Crystal record: La2Au3Ga (Pmm2)

La2Au3Ga was modelled from Sr2Au3Ga (Pmm2) by replacing Sr by La.

Method
Structure relaxed by r2SCAN in our DFT code. Relaxed separately: the hybrid HSE06 (our DFT code), PBEsol (our DFT code) and the machine-learned potential PET-OMAD-S.

Computing times, on virtual CPUs of a shared AMD EPYC server
Method | k-points | One run
r2SCAN (our DFT code) | 9×8×5 | 96 s on 1 CPU
PBEsol (our DFT code) | 9×8×5 | 48 s on 1 CPU
r2SCAN+rVV10 (VASP) | 9×8×5 | not given
OFR2 (VASP) | 9×8×5 | not given
HSE06 (our DFT code) | 7×7×4 | 78 s on 4 CPUs
PET-OMAD-S | n/a | under 1 s on 1 CPU
One run is the wall time to compute the 6-atom cell from scratch, at fixed geometry with those k-points, plus any analysis of its bands, orbitals and charges, which differs between methods.

A machine-learned potential finds that this structure, once disturbed, distorts and gains at least 12 meV per atom. HSE06 tends to make a metal's bands too wide and its moments too large, so a GGA is often nearer to measurement. The density of states is a broadened average over interpolated bands, and can be 20% or more from the value at the Fermi level itself.

Structure
data_La2Au3Ga
_symmetry_space_group_name_H-M 'Pmm2'
_symmetry_Int_Tables_number 25
_cell_length_a 3.807
_cell_length_b 4.621
_cell_length_c 8.176
_cell_angle_alpha 90
_cell_angle_beta 90
_cell_angle_gamma 90
loop_
_atom_site_label
_atom_site_fract_x
_atom_site_fract_y
_atom_site_fract_z
Ga1 0.5 0.5 0.8145
La1 0 0 0.993
La2 0 0.5 0.4834
Au1 0.5 0 0.3288
Au2 0.5 0 0.6703
Au3 0.5 0.5 0.1356

Properties
Property | r2SCAN | HSE06 | PBEsol | PET-OMAD-S
Formation energy (eV/atom) | −0.900 | −0.855 | −0.808 | −0.836
Volume per atom (Å³) | 23.98 | 24.02 | 22.92 | 22.81
Bulk modulus (GPa) | n/a | 77 | 83 | 75
Density of states at E_F (states/eV per atom) | 0.60 | 0.52 | 0.64 | n/a
Shear modulus (GPa) | n/a | 27 | 28 | 25
Debye temperature from elasticity (K) | n/a | 182 | 185 | 174
Highest phonon at Γ (cm⁻¹) | 197 | 196 | 198 | 180

It has no band gap in r2SCAN. It has none in HSE06 either.

Stability
At 0 K, r2SCAN finds no imaginary vibration at the zone centre, though PET-OMAD-S finds it unstable, with imaginary vibration in a supercell of 24 atoms (down to 84i cm⁻¹).